Relaxed structures: La2Al3Si

One point defect at a time was put into La2Al3Si: Si vacancy; C interstitial. The perfect cell has 24 atoms. Its lattice was held, and the atoms relaxed.

La2Al3Si (P-6m2), relaxed in PBEsol (VASP):
{"group": "P-6m2", "cell": {"a": 4.337, "c": 8.651}, "sites": [["Al", "1b", 0, 0, 0.5], ["Al", "1c", "1/3", "2/3", 0], ["Al", "1d", "1/3", "2/3", 0.5], ["La", "2i", "2/3", "1/3", 0.2466], ["Si", "1a", 0, 0, 0]]}

A neutral Si vacancy in La2Al3Si (P-6m2), 24-atom cell, relaxed in PBEsol (VASP):
{"group": "P-6m2", "cell": {"a": 8.673, "c": 8.651}, "sites": [["Al", "1b", 0, 0, 0.5], ["Al", "1e", "2/3", "1/3", 0], ["Al", "1f", "2/3", "1/3", 0.5], ["Al", "3j", 0.1609, 0.3218, 0], ["Al", "3k", 0.0007, 0.5004, 0.5], ["Al", "3k", 0.1661, 0.3322, 0.5], ["La", "2h", "1/3", "2/3", 0.2434], ["La", "6n", 0.3393, 0.1696, 0.2459], ["Si", "3j", 0.0041, 0.502, 0]]}

A neutral C interstitial in La2Al3Si (P-6m2), 24-atom cell, relaxed in PBEsol (VASP):
{"group": "P3m1", "cell": {"a": 8.673, "c": 8.651}, "sites": [["Al", "1b", "1/3", "2/3", 0.5126], ["Al", "1b", "1/3", "2/3", 0.9802], ["Al", "1c", "2/3", "1/3", 0.4913], ["Al", "3d", 0.1644, 0.3287, 0.4854], ["Al", "3d", 0.3322, 0.1661, 0.9955], ["Al", "3d", 0.3338, 0.1669, 0.5062], ["C", "1b", "1/3", "2/3", 0.7462], ["La", "1a", 0, 0, 0.2447], ["La", "1a", 0, 0, 0.7558], ["La", "3d", 0.0004, 0.5002, 0.2468], ["La", "3d", 0.0049, 0.5024, 0.7525], ["Si", "1c", "2/3", "1/3", 0.0064], ["Si", "3d", 0.1641, 0.3281, 0.0179]]}
